Relaxed structures: RuPt2

Films of RuPt2 with (001) faces were cut to different thicknesses. Each has the bulk's composition, and bare surfaces. The in-plane lattice was held at the bulk's, and all atoms relaxed.

RuPt2 (I4/mmm), relaxed in r2SCAN (our DFT code):
{"group": "I4/mmm", "cell": {"a": 2.736, "c": 11.774}, "sites": [["Pt", "4e", 0, 0, 0.3401], ["Ru", "2a", 0, 0, 0]]}

RuPt2 (I4/mmm), relaxed in PBEsol (our DFT code):
{"group": "I4/mmm", "cell": {"a": 2.722, "c": 11.7}, "sites": [["Pt", "4e", 0, 0, 0.3397], ["Ru", "2a", 0, 0, 0]]}

RuPt2 (I4/mmm), relaxed in OFR2 (VASP):
{"group": "I4/mmm", "cell": {"a": 2.727, "c": 11.726}, "sites": [["Pt", "4e", 0, 0, 0.3399], ["Ru", "2a", 0, 0, 0]]}

RuPt2 (I4/mmm), relaxed in r2SCAN+SOC (our DFT code):
{"group": "I4/mmm", "cell": {"a": 2.736, "c": 11.772}, "sites": [["Pt", "4e", 0, 0, 0.3399], ["Ru", "2a", 0, 0, 0]]}

The (001) surface of RuPt2 (I4/mmm), 5.8 Å film, relaxed in r2SCAN (our DFT code):
3
Lattice="2.7361 0 0 0 2.7361 0 0 0 16.7512" pbc="T T F"
Pt 0 0 6.548
Ru 1.368 1.368 8.376
Pt 0 0 10.203

The (001) surface of RuPt2 (I4/mmm), 5.8 Å film, relaxed in PBEsol (our DFT code):
3
Lattice="2.7225 0 0 0 2.7225 0 0 0 16.7512" pbc="T T F"
Pt 0 0 6.555
Ru 1.361 1.361 8.376
Pt 0 0 10.196

The (001) surface of RuPt2 (I4/mmm), 5.8 Å film, relaxed in r2SCAN+SOC (our DFT code):
3
Lattice="2.7357 0 0 0 2.7357 0 0 0 16.7512" pbc="T T F"
Pt 0 0 6.547
Ru 1.368 1.368 8.376
Pt 0 0 10.205

The (001) surface of RuPt2 (I4/mmm), 11.7 Å film, relaxed in r2SCAN (our DFT code):
6
Lattice="2.7361 0 0 0 2.7361 0 0 0 22.601" pbc="T T F"
Pt 0 0 6.529
Ru 1.368 1.368 8.341
Pt 0 0 10.242
Pt 1.368 1.368 12.36
Ru 0 0 14.26
Pt 1.368 1.368 16.072

The (001) surface of RuPt2 (I4/mmm), 11.7 Å film, relaxed in PBEsol (our DFT code):
6
Lattice="2.7225 0 0 0 2.7225 0 0 0 22.601" pbc="T T F"
Pt 0 0 6.556
Ru 1.361 1.361 8.359
Pt 0 0 10.252
Pt 1.361 1.361 12.349
Ru 0 0 14.242
Pt 1.361 1.361 16.045

The (001) surface of RuPt2 (I4/mmm), 11.7 Å film, relaxed in r2SCAN+SOC (our DFT code):
6
Lattice="2.7357 0 0 0 2.7357 0 0 0 22.601" pbc="T T F"
Pt 0 0 6.532
Ru 1.368 1.368 8.345
Pt 0 0 10.245
Pt 1.368 1.368 12.356
Ru 0 0 14.256
Pt 1.368 1.368 16.069

The (001) surface of RuPt2 (I4/mmm), 17.5 Å film, relaxed in r2SCAN (our DFT code):
9
Lattice="2.7361 0 0 0 2.7361 0 0 0 28.4508" pbc="T T F"
Pt 0 0 6.51
Ru 1.368 1.368 8.318
Pt 0 0 10.224
Pt 1.368 1.368 12.343
Ru 0 0 14.225
Pt 1.368 1.368 16.108
Pt 0 0 18.227
Ru 1.368 1.368 20.133
Pt 0 0 21.941

The (001) surface of RuPt2 (I4/mmm), 17.5 Å film, relaxed in PBEsol (our DFT code):
9
Lattice="2.7225 0 0 0 2.7225 0 0 0 28.4508" pbc="T T F"
Pt 0 0 6.556
Ru 1.361 1.361 8.356
Pt 0 0 10.254
Pt 1.361 1.361 12.35
Ru 0 0 14.225
Pt 1.361 1.361 16.1
Pt 0 0 18.196
Ru 1.361 1.361 20.094
Pt 0 0 21.895

The (001) surface of RuPt2 (I4/mmm), 17.5 Å film, relaxed in r2SCAN+SOC (our DFT code):
9
Lattice="2.7357 0 0 0 2.7357 0 0 0 28.4508" pbc="T T F"
Pt 0 0 6.515
Ru 1.368 1.368 8.326
Pt 0 0 10.229
Pt 1.368 1.368 12.343
Ru 0 0 14.225
Pt 1.368 1.368 16.108
Pt 0 0 18.222
Ru 1.368 1.368 20.125
Pt 0 0 21.936
